Relaxed structures: Sr6AlFeO2

A uniaxial stress strained Sr6AlFeO2 along [111]. Positive strain is tensile. The atoms and the rest of the lattice relaxed, so that the only stress is the imposed one.

Sr6AlFeO2 (Fm-3m), spin-polarized, relaxed in BEEF-vdW (VASP) (doubtful):
{"group": "Fm-3m", "cell": {"a": 10.389}, "sites": [["Al", "4b", 0, 0, 0.5], ["Fe", "4a", 0, 0, 0], ["O", "8c", 0.25, 0.25, 0.25], ["Sr", "24d", 0, 0.25, 0.25]]}

Sr6AlFeO2 (Fm-3m), -0.5% uniaxial strain along [111], spin-polarized, relaxed in PBEsol (our DFT code):
{"group": "R-3m", "cell": {"a": 7.189, "c": 17.503}, "sites": [["Al", "3b", 0, 0, 0.5], ["Fe", "3a", 0, 0, 0], ["O", "6c", 0, 0, 0.2499], ["Sr", "9d", 0, 0.5, 0.5], ["Sr", "9e", 0, 0.5, 0]]}

Sr6AlFeO2 (Fm-3m), -0.5% uniaxial strain along [111], spin-polarized, relaxed in BEEF-vdW (VASP) (doubtful):
{"group": "R-3m", "cell": {"a": 7.353, "c": 17.904}, "sites": [["Al", "3b", 0, 0, 0.5], ["Fe", "3a", 0, 0, 0], ["O", "6c", 0, 0, 0.2499], ["Sr", "9d", 0, 0.5, 0.5], ["Sr", "9e", 0, 0.5, 0]]}

Sr6AlFeO2 (Fm-3m), -1% uniaxial strain along [111], spin-polarized, relaxed in PBEsol (our DFT code):
{"group": "R-3m", "cell": {"a": 7.196, "c": 17.416}, "sites": [["Al", "3b", 0, 0, 0.5], ["Fe", "3a", 0, 0, 0], ["O", "6c", 0, 0, 0.2499], ["Sr", "9d", 0, 0.5, 0.5], ["Sr", "9e", 0, 0.5, 0]]}

Sr6AlFeO2 (Fm-3m), -1% uniaxial strain along [111], spin-polarized, relaxed in r2SCAN (our DFT code) (doubtful):
{"group": "R-3m", "cell": {"a": 7.334, "c": 17.694}, "sites": [["Al", "3b", 0, 0, 0.5], ["Fe", "3a", 0, 0, 0], ["O", "6c", 0, 0, 0.2489], ["Sr", "9d", 0, 0.5, 0.5], ["Sr", "9e", 0, 0.5, 0]]}

Sr6AlFeO2 (Fm-3m), -1.5% uniaxial strain along [111], spin-polarized, relaxed in PBEsol (our DFT code):
{"group": "R-3m", "cell": {"a": 7.203, "c": 17.328}, "sites": [["Al", "3b", 0, 0, 0.5], ["Fe", "3a", 0, 0, 0], ["O", "6c", 0, 0, 0.2498], ["Sr", "9d", 0, 0.5, 0.5], ["Sr", "9e", 0, 0.5, 0]]}

Sr6AlFeO2 (Fm-3m), -1.5% uniaxial strain along [111], spin-polarized, relaxed in BEEF-vdW (VASP) (doubtful):
{"group": "R-3m", "cell": {"a": 7.368, "c": 17.724}, "sites": [["Al", "3b", 0, 0, 0.5], ["Fe", "3a", 0, 0, 0], ["O", "6c", 0, 0, 0.2498], ["Sr", "9d", 0, 0.5, 0.5], ["Sr", "9e", 0, 0.5, 0]]}

Sr6AlFeO2 (Fm-3m), -1.5% uniaxial strain along [111], spin-polarized, relaxed in r2SCAN (our DFT code) (doubtful):
{"group": "R-3m", "cell": {"a": 7.341, "c": 17.604}, "sites": [["Al", "3b", 0, 0, 0.5], ["Fe", "3a", 0, 0, 0], ["O", "6c", 0, 0, 0.2487], ["Sr", "9d", 0, 0.5, 0.5], ["Sr", "9e", 0, 0.5, 0]]}

Sr6AlFeO2 (Fm-3m), -1.5% uniaxial strain along [111], other dimensions held, spin-polarized, relaxed in PBEsol (our DFT code):
{"group": "R-3m", "cell": {"a": 7.182, "c": 17.328}, "sites": [["Al", "3b", 0, 0, 0.5], ["Fe", "3a", 0, 0, 0], ["O", "6c", 0, 0, 0.2499], ["Sr", "9d", 0, 0.5, 0.5], ["Sr", "9e", 0, 0.5, 0]]}

Sr6AlFeO2 (Fm-3m), -1.5% uniaxial strain along [111], other dimensions held, spin-polarized, relaxed in BEEF-vdW (VASP) (doubtful):
{"group": "R-3m", "cell": {"a": 7.346, "c": 17.724}, "sites": [["Al", "3b", 0, 0, 0.5], ["Fe", "3a", 0, 0, 0], ["O", "6c", 0, 0, 0.2498], ["Sr", "9d", 0, 0.5, 0.5], ["Sr", "9e", 0, 0.5, 0]]}

Sr6AlFeO2 (Fm-3m), -1.5% uniaxial strain along [111], other dimensions held, spin-polarized, relaxed in r2SCAN (our DFT code) (doubtful):
{"group": "R-3m", "cell": {"a": 7.296, "c": 17.604}, "sites": [["Al", "3b", 0, 0, 0.5], ["Fe", "3a", 0, 0, 0], ["O", "6c", 0, 0, 0.2489], ["Sr", "9d", 0, 0.5, 0.5], ["Sr", "9e", 0, 0.5, 0]]}
